Relaxed structures: MgMoIr2

In MgMoIr2, every Mg atom was replaced by Cd, In or Hg. Each began in the structure of MgMoIr2, and the atoms and the lattice relaxed within its symmetry.

MgMoIr2 (P4/mmm), relaxed in r2SCAN (our DFT code):
{"group": "P4/mmm", "cell": {"a": 2.863, "c": 7.259}, "sites": [["Ir", "2h", 0.5, 0.5, 0.256], ["Mg", "1a", 0, 0, 0], ["Mo", "1b", 0, 0, 0.5]]}

MgMoIr2 (P4/mmm), relaxed in TM (VASP):
{"group": "P4/mmm", "cell": {"a": 2.849, "c": 7.275}, "sites": [["Ir", "2h", 0.5, 0.5, 0.2552], ["Mg", "1a", 0, 0, 0], ["Mo", "1b", 0, 0, 0.5]]}

MgMoIr2 (P4/mmm), relaxed in HSE06 (our DFT code):
{"group": "P4/mmm", "cell": {"a": 2.853, "c": 7.224}, "sites": [["Ir", "2h", 0.5, 0.5, 0.2566], ["Mg", "1a", 0, 0, 0], ["Mo", "1b", 0, 0, 0.5]]}

CdMoIr2 (P4/mmm), relaxed in PBEsol (our DFT code):
{"group": "P4/mmm", "cell": {"a": 2.821, "c": 7.728}, "sites": [["Cd", "1a", 0, 0, 0], ["Ir", "2h", 0.5, 0.5, 0.2697], ["Mo", "1b", 0, 0, 0.5]]}

CdMoIr2 (P4/mmm), relaxed in TM (VASP):
{"group": "P4/mmm", "cell": {"a": 2.83, "c": 7.738}, "sites": [["Cd", "1a", 0, 0, 0], ["Ir", "2h", 0.5, 0.5, 0.269], ["Mo", "1b", 0, 0, 0.5]]}

CdMoIr2 (P4/mmm), relaxed in HSE06 (our DFT code):
{"group": "P4/mmm", "cell": {"a": 2.842, "c": 7.683}, "sites": [["Cd", "1a", 0, 0, 0], ["Ir", "2h", 0.5, 0.5, 0.2724], ["Mo", "1b", 0, 0, 0.5]]}

InMoIr2 (P4/mmm), relaxed in PBEsol (our DFT code):
{"group": "P4/mmm", "cell": {"a": 2.853, "c": 7.638}, "sites": [["In", "1a", 0, 0, 0], ["Ir", "2h", 0.5, 0.5, 0.2667], ["Mo", "1b", 0, 0, 0.5]]}

InMoIr2 (P4/mmm), relaxed in TM (VASP):
{"group": "P4/mmm", "cell": {"a": 2.86, "c": 7.633}, "sites": [["In", "1a", 0, 0, 0], ["Ir", "2h", 0.5, 0.5, 0.2651], ["Mo", "1b", 0, 0, 0.5]]}

InMoIr2 (P4/mmm), relaxed in HSE06 (our DFT code):
{"group": "P4/mmm", "cell": {"a": 2.855, "c": 7.622}, "sites": [["In", "1a", 0, 0, 0], ["Ir", "2h", 0.5, 0.5, 0.2654], ["Mo", "1b", 0, 0, 0.5]]}

HgMoIr2 (P4/mmm), relaxed in PBEsol (our DFT code):
{"group": "P4/mmm", "cell": {"a": 2.825, "c": 7.832}, "sites": [["Hg", "1a", 0, 0, 0], ["Ir", "2h", 0.5, 0.5, 0.2731], ["Mo", "1b", 0, 0, 0.5]]}

HgMoIr2 (P4/mmm), relaxed in TM (VASP):
{"group": "P4/mmm", "cell": {"a": 2.835, "c": 7.847}, "sites": [["Hg", "1a", 0, 0, 0], ["Ir", "2h", 0.5, 0.5, 0.2726], ["Mo", "1b", 0, 0, 0.5]]}

HgMoIr2 (P4/mmm), relaxed in HSE06 (our DFT code):
{"group": "P4/mmm", "cell": {"a": 2.84, "c": 7.799}, "sites": [["Hg", "1a", 0, 0, 0], ["Ir", "2h", 0.5, 0.5, 0.2756], ["Mo", "1b", 0, 0, 0.5]]}

InMoIr2 (P4/mmm), held on the lattice of MgMoIr2, relaxed in r2SCAN (our DFT code):
{"group": "P4/mmm", "cell": {"a": 2.863, "c": 7.258}, "sites": [["In", "1a", 0, 0, 0], ["Ir", "2h", 0.5, 0.5, 0.2606], ["Mo", "1b", 0, 0, 0.5]]}

InMoIr2 (P4/mmm), held on the lattice of MgMoIr2, relaxed in PBEsol (our DFT code):
{"group": "P4/mmm", "cell": {"a": 2.839, "c": 7.319}, "sites": [["In", "1a", 0, 0, 0], ["Ir", "2h", 0.5, 0.5, 0.2621], ["Mo", "1b", 0, 0, 0.5]]}

InMoIr2 (P4/mmm), held on the lattice of MgMoIr2, relaxed in TM (VASP):
{"group": "P4/mmm", "cell": {"a": 2.849, "c": 7.274}, "sites": [["In", "1a", 0, 0, 0], ["Ir", "2h", 0.5, 0.5, 0.2604], ["Mo", "1b", 0, 0, 0.5]]}

InMoIr2 (P4/mmm), held on the lattice of MgMoIr2, relaxed in HSE06 (our DFT code):
{"group": "P4/mmm", "cell": {"a": 2.853, "c": 7.223}, "sites": [["In", "1a", 0, 0, 0], ["Ir", "2h", 0.5, 0.5, 0.2597], ["Mo", "1b", 0, 0, 0.5]]}
